Crystal record: HfZrV2Si2 (I4mm)

HfZrV2Si2 was built from HfZrNb2Si2 (I4mm) by replacing Nb by V.

Our DFT code relaxed the cell in r2SCAN, with our DFT code's soft PAW datasets, plane waves to 500 eV, Gaussian smearing of 0.1 eV. A copy was also relaxed with the hybrid HSE06 (our DFT code), PBEsol (our DFT code) and the machine-learned potential PET-MAD-S 1.6.

Computing times, on virtual CPUs of a shared Intel Xeon server
Method | k-points | One run
r2SCAN (our DFT code) | 9×9×9 | 2 min on 1 CPU
PBEsol (our DFT code) | 9×9×9 | 53 s on 1 CPU
MS0 (VASP) | 9×9×9 | not given
SCAN (VASP) | 9×9×9 | not given
HSE06 (our DFT code) | 7×7×7 | 1.8 min on 4 CPUs
PET-MAD-S 1.6 | n/a | under 1 s on 1 CPU
PBEsol+DMFT (w2dynamics) | 10×10×10 | not given
One run is the wall time to compute the 6-atom cell from scratch, at fixed geometry with those k-points, plus any analysis of its bands, orbitals and charges, which differs between methods. DMFT's k-points and times are for primitive cells, which can have fewer atoms, and one run covers its bands and all the iterations of its loop.

HSE06 tends to make a metal's bands too wide and its moments too large, so a GGA is often nearer to measurement. The density of states is a broadened average over interpolated bands, and can be 20% or more from the value at the Fermi level itself.

data_HfZrV2Si2
_symmetry_space_group_name_H-M 'I4mm'
_symmetry_Int_Tables_number 107
_cell_length_a 3.677
_cell_length_b 3.677
_cell_length_c 14.286
_cell_angle_alpha 90
_cell_angle_beta 90
_cell_angle_gamma 90
loop_
_atom_site_label
_atom_site_fract_x
_atom_site_fract_y
_atom_site_fract_z
Si1 0 0 0.4482
Si2 0 0 0.1963
Zr1 0 0 0.6448
V1 0 0.5 0.3226
Hf1 0 0 0.9987

Property | r2SCAN | HSE06 | PBEsol | PET-MAD-S 1.6
Formation energy (eV/atom) | −0.781 | −0.844 | −0.776 | −0.785
Volume per atom (Å³) | 16.09 | 15.98 | 15.75 | 16.10
Bulk modulus (GPa) | n/a | 171 | 169 | 143
Density of states at E_F (states/eV per atom) | 0.50 | 0.36 | 0.55 | n/a
Shear modulus (GPa) | n/a | 78 | 72 | 72
Highest phonon at Γ (cm⁻¹) | 381 | 387 | 381 | 375

It has no band gap in r2SCAN. It has none in HSE06 either. Dynamical mean-field theory (PBEsol+DMFT in w2dynamics; U = 4.9 eV and J = 0.64 eV on V d) describes the paramagnet at 600 K. Such results depend on U and J. The paramagnet is a Fermi liquid. It has a mass enhancement of 1.2 and no large unscreened d moment.

At 0 K, r2SCAN finds no imaginary vibration at the zone centre, though PET-MAD-S 1.6 finds it unstable, with imaginary vibration in a supercell of 24 atoms (down to 27i cm⁻¹).